Relaxed structures from a DFT study of P on Zn's site in ZnO (P63mc)

They can include metastable forms, forms that only their symmetry keeps from distorting, and reference structures, such as a clean host or a free molecule. Many lattices were held, and may come from another functional.

A supercell with the defect (36 O, 1 P and 35 Zn atoms, charge +3), relaxed in r2SCAN:
72
Lattice="9.7223 0 0 4.8612 8.4198 0 0 0 10.4402" pbc="T T T"
Zn 3.322 1.935 0.028
Zn 6.409 1.935 0.028
P 9.726 1.873 0.022
Zn 8.014 4.717 0.028
Zn 11.438 4.717 0.028
Zn 6.471 7.391 0.028
Zn 12.981 7.391 0.028
Zn 9.726 7.487 0.03
O 9.72 1.869 1.587
O 3.233 1.875 1.963
O 6.485 1.875 1.963
O 4.859 4.676 1.956
O 8.097 4.667 1.963
O 11.342 4.667 1.963
O 6.471 7.484 1.963
O 9.72 7.482 1.992
O 12.968 7.484 1.963
Zn 1.72 0.874 2.64
Zn 4.858 0.928 2.634
Zn 7.996 0.873 2.64
Zn 3.254 3.748 2.639
Zn 6.462 3.748 2.639
Zn 9.719 3.857 2.64
Zn 4.858 6.528 2.639
Zn 8.103 6.548 2.634
Zn 11.335 6.547 2.634
O 1.618 0.94 4.57
O 4.864 0.943 4.598
O 8.11 0.94 4.571
O 3.237 3.74 4.601
O 6.491 3.74 4.601
O 9.725 3.737 4.57
O 8.1 6.548 4.599
O 11.35 6.548 4.598
O 4.864 6.558 4.6
Zn 3.253 1.878 5.227
Zn 6.476 1.878 5.227
Zn 9.726 1.873 5.178
Zn 4.865 4.68 5.209
Zn 8.097 4.685 5.227
Zn 11.355 4.686 5.227
Zn 6.486 7.476 5.227
Zn 9.726 7.487 5.214
Zn 12.966 7.476 5.227
O 3.228 1.862 7.232
O 6.489 1.862 7.232
O 9.72 1.87 7.18
O 4.859 4.676 7.189
O 8.111 4.671 7.232
O 11.328 4.671 7.232
O 6.481 7.496 7.232
O 9.72 7.483 7.195
O 12.959 7.495 7.232
Zn 1.608 0.939 7.705
Zn 8.107 0.938 7.705
Zn 9.719 3.73 7.705
Zn 4.858 0.918 7.807
Zn 3.25 3.747 7.793
Zn 6.466 3.747 7.793
Zn 4.858 6.532 7.794
Zn 8.112 6.554 7.807
Zn 11.326 6.554 7.807
O 4.864 0.933 9.807
O 3.235 3.74 9.783
O 6.493 3.74 9.784
O 4.864 6.561 9.784
O 8.109 6.554 9.807
O 11.342 6.554 9.808
O 1.283 1.134 9.945
O 8.445 1.133 9.946
O 9.725 3.351 9.945
Zn 4.865 4.68 10.423

A supercell with the defect (96 O, 1 P and 95 Zn atoms, charge +3), relaxed in r2SCAN:
192
Lattice="12.9631 0 0 6.4815 11.2264 0 0 0 15.6603" pbc="T T T"
Zn 3.339 1.941 0.033
Zn 9.627 1.941 0.033
P 12.963 1.871 0.025
Zn 11.236 4.726 0.033
Zn 14.693 4.727 0.033
Zn 12.964 7.5 0.008
Zn 8.09 10.175 0.033
Zn 17.837 10.173 0.033
Zn 11.357 10.283 0.007
Zn 14.572 10.283 0.007
O 12.963 1.871 1.591
O 3.23 1.877 1.967
O 6.481 1.871 1.952
O 9.732 1.878 1.967
O 4.856 4.674 1.956
O 8.105 4.675 1.956
O 11.341 4.665 1.967
O 14.584 4.665 1.967
O 6.481 7.488 1.956
O 9.72 7.483 1.952
O 12.963 7.478 1.977
O 16.205 7.483 1.952
O 8.09 10.296 1.967
O 11.337 10.293 1.977
O 14.588 10.293 1.977
O 17.835 10.296 1.967
Zn 1.723 0.875 2.649
Zn 4.884 0.93 2.625
Zn 8.077 0.93 2.625
Zn 11.237 0.874 2.649
Zn 6.48 3.744 2.607
Zn 3.263 3.754 2.644
Zn 9.697 3.755 2.644
Zn 12.962 3.861 2.648
Zn 4.863 6.546 2.608
Zn 8.099 6.546 2.608
Zn 11.334 6.571 2.624
Zn 14.591 6.571 2.625
Zn 6.48 9.327 2.644
Zn 9.737 9.336 2.624
Zn 16.187 9.336 2.625
Zn 12.962 9.354 2.621
O 1.6 0.949 4.568
O 4.853 0.94 4.587
O 8.111 0.94 4.587
O 11.365 0.949 4.568
O 3.236 3.74 4.597
O 6.482 3.742 4.578
O 9.729 3.74 4.597
O 12.964 3.719 4.568
O 11.344 6.541 4.587
O 14.583 6.541 4.587
O 4.861 6.55 4.578
O 8.104 6.55 4.578
O 6.482 9.363 4.597
O 9.715 9.362 4.587
O 12.964 9.356 4.589
O 16.212 9.362 4.587
Zn 3.245 1.875 5.244
Zn 6.483 1.875 5.227
Zn 9.721 1.875 5.245
Zn 4.868 4.682 5.227
Zn 8.097 4.682 5.227
Zn 11.34 4.681 5.245
Zn 14.588 4.68 5.245
Zn 6.483 7.479 5.227
Zn 9.721 7.485 5.227
Zn 12.964 7.486 5.229
Zn 16.207 7.484 5.228
Zn 8.102 10.289 5.244
Zn 11.344 10.291 5.229
Zn 14.584 10.291 5.229
Zn 17.826 10.289 5.245
Zn 12.964 1.873 5.277
O 3.234 1.869 7.212
O 6.481 1.869 7.2
O 9.728 1.869 7.212
O 12.962 1.871 7.24
O 4.857 4.675 7.202
O 8.105 4.675 7.202
O 11.346 4.673 7.212
O 14.579 4.673 7.212
O 6.481 7.488 7.202
O 9.724 7.485 7.2
O 12.962 7.48 7.203
O 16.201 7.485 7.2
O 8.1 10.297 7.212
O 11.339 10.292 7.202
O 14.586 10.292 7.203
O 17.826 10.296 7.212
Zn 4.864 0.934 7.832
Zn 8.098 0.934 7.832
Zn 3.243 3.743 7.838
Zn 6.481 3.741 7.823
Zn 9.719 3.743 7.838
Zn 4.859 6.549 7.823
Zn 8.102 6.549 7.823
Zn 11.341 6.552 7.832
Zn 14.583 6.552 7.832
Zn 6.481 9.352 7.839
Zn 9.724 9.353 7.832
Zn 12.962 9.355 7.821
Zn 16.201 9.353 7.832
Zn 1.629 0.93 7.856
Zn 11.333 0.93 7.856
Zn 12.963 3.753 7.856
O 1.63 0.93 9.849
O 4.861 0.936 9.819
O 8.103 0.937 9.819
O 11.334 0.931 9.849
O 3.238 3.741 9.83
O 6.482 3.739 9.806
O 9.726 3.741 9.83
O 12.964 3.753 9.849
O 11.343 6.549 9.819
O 14.585 6.549 9.819
O 4.859 6.551 9.806
O 8.106 6.551 9.806
O 6.482 9.359 9.83
O 9.722 9.356 9.819
O 12.964 9.356 9.803
O 16.206 9.356 9.819
Zn 3.26 1.875 10.435
Zn 6.482 1.873 10.428
Zn 9.705 1.875 10.435
Zn 12.964 1.872 10.379
Zn 4.871 4.683 10.416
Zn 8.094 4.683 10.416
Zn 11.331 4.692 10.436
Zn 14.597 4.692 10.435
Zn 6.483 7.474 10.417
Zn 9.721 7.484 10.428
Zn 12.964 7.492 10.422
Zn 16.207 7.484 10.428
Zn 8.108 10.274 10.436
Zn 11.349 10.288 10.422
Zn 14.578 10.288 10.422
Zn 17.819 10.274 10.436
O 6.481 1.869 12.421
O 12.963 1.871 12.418
O 4.865 4.68 12.407
O 8.097 4.68 12.407
O 6.481 7.478 12.407
O 9.723 7.484 12.422
O 12.963 7.486 12.413
O 16.202 7.484 12.421
O 11.344 10.289 12.413
O 14.581 10.289 12.412
O 3.233 1.868 12.459
O 9.73 1.868 12.459
O 11.348 4.672 12.459
O 14.577 4.672 12.459
O 8.1 10.298 12.46
O 17.826 10.298 12.46
Zn 1.617 0.937 12.912
Zn 11.346 0.937 12.912
Zn 12.963 3.738 12.912
Zn 4.875 0.922 13.024
Zn 8.087 0.922 13.024
Zn 6.481 3.742 13.022
Zn 3.264 3.755 13.014
Zn 9.697 3.755 13.015
Zn 4.862 6.547 13.022
Zn 8.101 6.547 13.022
Zn 11.346 6.567 13.024
Zn 14.579 6.567 13.024
Zn 6.481 9.326 13.015
Zn 9.74 9.349 13.025
Zn 16.185 9.349 13.024
Zn 12.963 9.355 13.028
O 4.83 0.927 15.019
O 8.135 0.927 15.019
O 3.237 3.74 15.007
O 6.482 3.728 15.011
O 9.728 3.74 15.008
O 11.366 6.526 15.019
O 14.561 6.526 15.019
O 4.85 6.555 15.011
O 8.114 6.555 15.011
O 6.482 9.36 15.008
O 9.713 9.387 15.02
O 12.964 9.356 15.018
O 16.214 9.387 15.019
O 1.278 1.133 15.173
O 11.685 1.133 15.174
O 12.963 3.347 15.173
Zn 6.483 1.861 15.637
Zn 4.888 4.693 15.642
Zn 8.076 4.693 15.643
Zn 6.482 7.454 15.643
Zn 9.732 7.49 15.637
Zn 16.196 7.49 15.637

A supercell with the defect (36 O, 1 P and 35 Zn atoms, charge +3), relaxed in HSE06 with r2SCAN's correction to the forces for the k-mesh:
72
Lattice="9.7644 0 0 4.8822 8.4562 0 0 0 10.4873" pbc="T T T"
P 9.768 1.881 0.022
Zn 3.34 1.951 0.033
Zn 6.43 1.952 0.034
Zn 8.038 4.737 0.034
Zn 11.496 4.737 0.033
Zn 6.493 7.415 0.034
Zn 13.041 7.414 0.034
Zn 9.767 7.519 0.028
O 9.764 1.877 1.582
O 3.251 1.884 1.974
O 6.511 1.884 1.974
O 4.88 4.696 1.968
O 8.131 4.691 1.974
O 11.395 4.691 1.974
O 6.501 7.514 1.974
O 9.763 7.515 2
O 13.025 7.514 1.974
Zn 1.736 0.874 2.644
Zn 4.88 0.93 2.648
Zn 8.026 0.874 2.644
Zn 9.762 3.883 2.644
Zn 8.142 6.579 2.648
Zn 11.383 6.579 2.648
Zn 3.269 3.766 2.655
Zn 6.491 3.766 2.655
Zn 4.881 6.556 2.655
O 1.624 0.943 4.583
O 4.884 0.945 4.621
O 8.144 0.943 4.583
O 3.251 3.756 4.624
O 6.517 3.756 4.624
O 9.766 3.753 4.582
O 4.884 6.584 4.624
O 8.136 6.576 4.621
O 11.397 6.575 4.621
Zn 3.266 1.885 5.248
Zn 6.503 1.886 5.248
Zn 9.767 1.88 5.188
Zn 4.885 4.7 5.238
Zn 8.131 4.705 5.247
Zn 11.402 4.704 5.248
Zn 6.513 7.508 5.248
Zn 9.767 7.518 5.244
Zn 13.021 7.507 5.248
O 9.762 1.878 7.2
O 4.88 4.697 7.227
O 9.762 7.516 7.235
O 3.24 1.869 7.264
O 6.52 1.869 7.263
O 8.149 4.69 7.263
O 11.375 4.69 7.264
O 6.509 7.53 7.263
O 13.015 7.53 7.264
Zn 1.611 0.945 7.73
Zn 8.146 0.945 7.728
Zn 9.761 3.741 7.731
Zn 4.879 0.924 7.843
Zn 3.262 3.763 7.828
Zn 6.496 3.762 7.828
Zn 4.879 6.563 7.829
Zn 8.146 6.582 7.843
Zn 11.377 6.581 7.843
O 3.251 3.757 9.83
O 6.517 3.757 9.83
O 4.884 6.586 9.831
O 4.885 0.941 9.857
O 8.14 6.58 9.857
O 11.393 6.58 9.857
O 1.279 1.143 9.995
O 8.491 1.144 9.996
O 9.767 3.354 9.995
Zn 4.885 4.701 10.474

A supercell with the defect (36 O, 1 P and 35 Zn atoms, charge +3), relaxed in PBEsol with r2SCAN's correction to the forces for the k-mesh:
72
Lattice="9.708 0 0 4.854 8.4074 0 0 0 10.449" pbc="T T T"
Zn 3.323 1.936 0.031
Zn 6.395 1.936 0.031
P 9.712 1.871 0.018
Zn 7.998 4.715 0.032
Zn 11.427 4.714 0.032
Zn 6.462 7.375 0.031
Zn 12.963 7.375 0.031
Zn 9.713 7.477 0.034
O 9.706 1.866 1.595
O 3.23 1.873 1.964
O 6.474 1.874 1.964
O 4.851 4.669 1.957
O 8.083 4.662 1.965
O 11.327 4.661 1.965
O 6.462 7.471 1.964
O 9.706 7.471 1.993
O 12.95 7.471 1.965
Zn 1.718 0.872 2.64
Zn 4.851 0.927 2.64
Zn 7.984 0.872 2.642
Zn 3.248 3.743 2.646
Zn 6.452 3.743 2.645
Zn 9.704 3.852 2.64
Zn 4.851 6.518 2.645
Zn 8.091 6.539 2.64
Zn 11.319 6.538 2.64
O 1.615 0.939 4.569
O 4.857 0.943 4.602
O 8.099 0.94 4.571
O 3.232 3.734 4.605
O 6.482 3.735 4.605
O 9.711 3.731 4.57
O 4.857 6.549 4.604
O 8.088 6.538 4.603
O 11.334 6.538 4.603
Zn 3.246 1.873 5.234
Zn 6.469 1.874 5.235
Zn 9.713 1.871 5.186
Zn 4.857 4.673 5.213
Zn 8.088 4.677 5.234
Zn 11.335 4.677 5.234
Zn 6.477 7.468 5.234
Zn 9.712 7.476 5.219
Zn 12.947 7.468 5.234
O 3.222 1.857 7.236
O 6.479 1.858 7.236
O 9.705 1.866 7.186
O 4.85 4.668 7.191
O 8.099 4.663 7.236
O 11.31 4.663 7.236
O 6.47 7.483 7.235
O 9.705 7.471 7.197
O 12.939 7.484 7.236
Zn 1.604 0.935 7.724
Zn 8.095 0.936 7.724
Zn 9.703 3.722 7.725
Zn 4.85 0.916 7.812
Zn 3.244 3.74 7.798
Zn 6.456 3.74 7.799
Zn 4.85 6.522 7.799
Zn 8.099 6.544 7.812
Zn 11.309 6.544 7.812
O 4.858 0.93 9.811
O 3.232 3.735 9.786
O 6.482 3.736 9.787
O 4.858 6.55 9.787
O 8.099 6.546 9.811
O 11.324 6.546 9.811
O 1.293 1.125 9.944
O 8.421 1.125 9.945
O 9.711 3.36 9.945
Zn 4.858 4.674 10.436
